Relaxed structures: Cu2HgSiS4

In Cu2HgSiS4, a fraction x of the Si atoms was replaced by Ge. Every composition used one cell of 16 atoms with 2 of these sites, and the atoms and the lattice relaxed.

Cu2HgSiS4 (Pmn21), relaxed in LDA (SIESTA):
{"group": "Pmn2_1", "cell": {"a": 7.483, "b": 6.331, "c": 6.165}, "sites": [["Cu", "4b", 0.249, 0.8266, 0.0018], ["Hg", "2a", 0, 0.651, 0.505], ["S", "2a", 0, 0.2866, 0.3419], ["S", "2a", 0, 0.6494, 0.9099], ["S", "4b", 0.2267, 0.1565, 0.8637], ["Si", "2a", 0, 0.3201, 0.9956]]}

Cu4Hg2SiGeS8 (Pm), relaxed in r2SCAN (our DFT code):
{"group": "Pm", "cell": {"a": 6.29, "b": 7.658, "c": 6.496, "beta": 90.06}, "sites": [["Cu", "2c", 0.0005, 0.2514, 0.1724], ["Cu", "2c", 0.4986, 0.2531, 0.8293], ["Ge", "1a", 0.003, 0, 0.6787], ["Hg", "1a", 0.4949, 0, 0.3455], ["Hg", "1b", 0.9935, 0.5, 0.652], ["S", "1a", 0.0897, 0, 0.3423], ["S", "1a", 0.6472, 0, 0.7124], ["S", "1b", 0.1648, 0.5, 0.2914], ["S", "1b", 0.5897, 0.5, 0.6415], ["S", "2c", 0.1376, 0.2313, 0.8457], ["S", "2c", 0.6357, 0.2786, 0.1607], ["Si", "1b", 0.5052, 0.5, 0.3198]]}

Cu4Hg2SiGeS8 (Pm), relaxed in PBEsol (our DFT code):
{"group": "Pm", "cell": {"a": 6.238, "b": 7.594, "c": 6.451, "beta": 90.07}, "sites": [["Cu", "2c", 0.0001, 0.2515, 0.172], ["Cu", "2c", 0.4989, 0.2538, 0.8302], ["Ge", "1a", 0.0034, 0, 0.6775], ["Hg", "1a", 0.4955, 0, 0.3474], ["Hg", "1b", 0.9946, 0.5, 0.6502], ["S", "1a", 0.0908, 0, 0.3375], ["S", "1a", 0.6432, 0, 0.7134], ["S", "1b", 0.161, 0.5, 0.2902], ["S", "1b", 0.5906, 0.5, 0.6457], ["S", "2c", 0.1386, 0.2337, 0.8476], ["S", "2c", 0.6366, 0.2763, 0.159], ["Si", "1b", 0.5055, 0.5, 0.3206]]}

Cu4Hg2SiGeS8 (Pm), relaxed in HISS (our DFT code):
{"group": "Pm", "cell": {"a": 6.292, "b": 7.64, "c": 6.535, "beta": 90.06}, "sites": [["Cu", "2c", 0.4986, 0.2536, 0.828], ["Cu", "2c", 0.9988, 0.2511, 0.1738], ["Ge", "1a", 0.0029, 0, 0.6783], ["Hg", "1a", 0.4982, 0, 0.3444], ["Hg", "1b", 0.9974, 0.5, 0.6518], ["S", "1a", 0.0961, 0, 0.3517], ["S", "1a", 0.6519, 0, 0.7038], ["S", "1b", 0.1672, 0.5, 0.2984], ["S", "1b", 0.5965, 0.5, 0.6354], ["S", "2c", 0.1317, 0.2304, 0.8413], ["S", "2c", 0.6298, 0.2783, 0.1644], ["Si", "1b", 0.5049, 0.5, 0.3213]]}

Cu4Hg2SiGeS8 (Pm), relaxed in LDA (SIESTA):
{"group": "Pm", "cell": {"a": 6.19, "b": 7.536, "c": 6.382, "beta": 90.11}, "sites": [["Cu", "2c", 0.499, 0.2537, 0.8294], ["Cu", "2c", 0.9989, 0.2522, 0.1737], ["Ge", "1a", 0.0031, 0, 0.6776], ["Hg", "1a", 0.4968, 0, 0.3437], ["Hg", "1b", 0.9949, 0.5, 0.6505], ["S", "1a", 0.0926, 0, 0.3343], ["S", "1a", 0.6398, 0, 0.7127], ["S", "1b", 0.1595, 0.5, 0.2901], ["S", "1b", 0.5919, 0.5, 0.6487], ["S", "2c", 0.1394, 0.2361, 0.8495], ["S", "2c", 0.6372, 0.275, 0.1579], ["Si", "1b", 0.5054, 0.5, 0.3214]]}

Cu2HgGeS4 (Pmn21), relaxed in LDA (SIESTA):
{"group": "Pmn2_1", "cell": {"a": 7.586, "b": 6.435, "c": 6.216}, "sites": [["Cu", "4b", 0.2493, 0.8295, 0.0003], ["Ge", "2a", 0, 0.3239, 0.9964], ["Hg", "2a", 0, 0.6556, 0.5029], ["S", "2a", 0, 0.2907, 0.3592], ["S", "2a", 0, 0.6651, 0.9054], ["S", "4b", 0.2341, 0.1517, 0.8596]]}
